Computed properties of MoWV8 (P4/m)

MoWV8 was built from WCr4 (I4/m) by replacing Cr by V, then making a 1 + 1 superlattice of W and Mo (001) planes.

We optimised the atoms and lattice with plane-wave r2SCAN in VASP, keeping the symmetry. For comparison we relaxed it with the machine-learned potential MACE-MPA-0.

Computing times, on virtual CPUs of a shared Intel Xeon server
Method | k-points | One run
r2SCAN (VASP) | 11×5×5 | not given
r2SCAN (GPAW) | 11×5×5 | 5.1 min on 8 CPUs
MS2 (VASP) | 11×5×5 | not given
MACE-MPA-0 | n/a | under 1 s on 1 CPU
One run is the wall time to compute the 10-atom cell from scratch, at fixed geometry with those k-points, plus any analysis of its bands, orbitals and charges, which differs between methods.

The density of states is a broadened average over interpolated bands, and can be 20% or more from the value at the Fermi level itself. The k-mesh alone can make changes of about 3% in the density of states, so its trend here is hardly resolved.

The crystal is tetragonal (P4/m). Its primitive cell in fractional coordinates:
a, b, c = 3.021, 6.756, 6.756 Å; α, β, γ = 90°, 90°, 90°
V 0 0.4048 0.1982
V 0.5 0.9028 0.7005
V 0 0.5952 0.8018
V 0.5 0.0972 0.2995
V 0 0.1982 0.5952
V 0.5 0.7005 0.0972
V 0 0.8018 0.4048
V 0.5 0.2995 0.9028
Mo 0 0 0
W 0.5 0.5 0.5

At 0 K, MACE-MPA-0 finds no imaginary vibration in a supercell of 20 atoms.

Formation energy (eV/atom): r2SCAN gives −0.049, MACE-MPA-0 gives −0.047
Volume per atom (Å³): r2SCAN gives 13.79, MACE-MPA-0 gives 13.91
Bulk modulus (GPa): MACE-MPA-0 gives 207
Density of states within 0.4 eV of E_F (states/eV per atom): r2SCAN gives 1.30

It has no band gap in r2SCAN, and the states at the Fermi level are mainly V d.